Crystal record: ZnSbTe (Pmn21)

ZnSbTe was modelled from NiSbTe (Pmn21) by replacing Ni by Zn.

Structure relaxed by r2SCAN in our DFT code. Relaxed separately: the hybrid HSE06 (our DFT code).

Computing times, on virtual CPUs of a shared AMD EPYC server
Method | k-points | One run
r2SCAN (our DFT code) | 9×7×6 | 86 s on 1 CPU
r2SCAN+SOC (our DFT code) | 9×7×6 | 1.9 min on 2 CPUs
HSE06 (our DFT code) | 7×6×5 | 77 s on 4 CPUs
One run is the wall time to compute the 6-atom cell from scratch, at fixed geometry with those k-points, plus any analysis of its bands, orbitals and charges, which differs between methods.

The plasma energy is the unscreened one, from the bands' slopes on the Fermi surface, which was sampled on a fine grid of its own, and not on the k-mesh. It is not the plasmon's energy, which is shifted by transitions between bands. Among metals that have been measured, Drude fits to optical data mostly come within 10% of such values for simple and noble metals. They are up to about 40% lower for transition metals and their compounds, and lower still for strongly correlated ones. The mean over directions is a root mean square. The product ρλ of resistivity and mean free path follows from the Fermi surface alone, which was sampled on a fine grid of its own, and not on the k-mesh. It assumes one mean free path λ for all electrons, and gives neither ρ nor λ by itself. The smaller it is, the less resistivity a thin film's or wire's surfaces add. As a guide to real films it is rough: among metals that have been measured, fits to resistivity against thickness match it for some, and are larger for most, at times tenfold. The mean over directions is a harmonic one. HSE06 tends to make a metal's bands too wide and its moments too large, so a GGA is often nearer to measurement.

data_ZnSbTe
_symmetry_space_group_name_H-M 'Pmn21'
_symmetry_Int_Tables_number 31
_cell_length_a 3.959
_cell_length_b 5.749
_cell_length_c 7.051
_cell_angle_alpha 90
_cell_angle_beta 90
_cell_angle_gamma 90
loop_
_atom_site_label
_atom_site_fract_x
_atom_site_fract_y
_atom_site_fract_z
Zn1 0 0.2514 0.0077
Sb1 0 0.0556 0.3706
Te1 0 0.4293 0.6181

Property | Method and value
Formation energy (eV/atom) | r2SCAN gives −0.043, HSE06 gives −0.054
Volume per atom (Å³) | r2SCAN gives 26.74, HSE06 gives 26.56
Drude plasma energy (mean over directions), in eV | r2SCAN gives 4.24
Resistivity times mean free path, ρλ (mean over directions), in 10⁻¹⁶ Ω m² | r2SCAN gives 19.4

It has no band gap in r2SCAN, and the states at the Fermi level are mainly Sb p and Te p. It has none in HSE06 either.

At 0 K, PBEsol in our DFT code finds an imaginary vibration in a supercell of 72 atoms, which may only come from too few k-points, though PBEsol in the program VASP finds no imaginary vibration at the zone centre.